Mg2NiZn7O10 (Cm)

The starting structure is that of MgZn4O5 (P3m1), with the Zn on one of its sites replaced by Ni.

Method
VASP relaxed the atoms and the lattice in PBE+U, with PBE PAW potentials (O, Mg, Ni_pv, Zn), a 520 eV cutoff, Gaussian smearing of 0.05 eV, U = 6.2 eV on Ni d and 8×8×1 k-points along the computed cell's own vectors. r2SCAN was run once at that geometry, with no U, from the same starting spins. The spins are collinear and spin–orbit coupling is left out, so no moment has an orbital part. An atom's moment is the part within a sphere round it, so the atoms' moments needn't add up to the cell's. In a test, such moments on V to Ni lay typically 0.2 to 0.4 μB from measured ordered moments.

Computing times, on virtual CPUs of a shared server
Method | k-points | Work | Runs | Total CPU time
PBE+U (VASP) | 8×8×1 | 1 cell of 20 atoms, relaxed | 13 | 8.2 h
r2SCAN (VASP) | 8×8×1 | 1 cell of 20 atoms, fixed geometry | 1 | 2.9 h
A total includes any relaxation, mostly from another method's geometry, and further runs for band edges, spin states, other properties or references, whose cells and meshes can differ.

The PBE+U formation energy is against the pure elements, each relaxed by the same method but with no U on Ni. It includes the fitted corrections of Wang et al. (2021) that the Materials Project uses: −0.687 eV for each O and −2.541 eV for each Ni. In a test on known compounds, such values lay typically 0.05 eV per atom from measured enthalpies, and over 0.18 in one case of ten. It doesn't show whether the crystal is stable against other compounds.

Structure
The crystal is monoclinic (Cm). Its 20-atom cell in POSCAR format:
Mg2NiZn7O10
1.0
3.292 0.006 0.0169
-1.6408 2.8419 0
0.1344 0.0776 26.3254
O Mg Ni Zn
10 2 1 7
Direct
0.0236 0.0094 0.9003
0.0412 0.0182 0.6992
0.9598 0.9775 0.499
0.9826 0.989 0.298
0.0029 0.9991 0.0993
0.3703 0.6828 0.7997
0.2799 0.6376 0.5998
0.3071 0.6512 0.3984
0.3275 0.6614 0.2002
0.348 0.6716 0.0015
0.3196 0.6574 0.2761
0.3397 0.6675 0.0774
0.3785 0.6869 0.6751
0.0159 0.0056 0.9767
0.0387 0.017 0.7755
0.9518 0.9736 0.5754
0.975 0.9852 0.3742
0.9954 0.9953 0.1753
0.3609 0.6781 0.8761
0.2972 0.6462 0.4749

Spin moments in μB, in the same order of atoms:
PBE+U: 0.00 0.08 0.00 0.00 0.00 0.00 0.03 0.00 0.00 0.00 0.00 0.00 1.81 0.00 0.00 0.00 0.00 0.00 0.00 0.00
r2SCAN: 0.00 0.24 0.00 0.00 0.00 0.01 0.07 0.00 0.00 0.00 0.00 0.00 1.63 0.00 0.01 0.00 0.00 0.00 0.00 0.00

Results
Property | Method and value
Net spin moment of the 20-atom cell | PBE+U gives 2.00 μB, r2SCAN gives 2.04 μB
Formation energy | PBE+U gives −1.950 eV/atom
Volume | PBE+U gives 12.33 Å³ per atom

In PBE+U the state given has parallel spins, and a gap at the computed k-points. Its spins started with sizes of 3 μB on Ni. The crystal was relaxed from a start with parallel spins. No other order was tried, so the true one is left open. While the symmetry was kept, the lowest of these states had partly filled d levels and no gap. So it was relaxed again with no symmetry, which lets the d orbitals fill otherwise. That lowered it by 40 meV per atom, and gave the structure and values here. The orders weren't compared again. Any distortions of under 0.02 Å were then averaged out. The crystal started in the space group P3m1 and ended in Cm. That change may belong to this one state at 0 K, and need not be seen in a sample.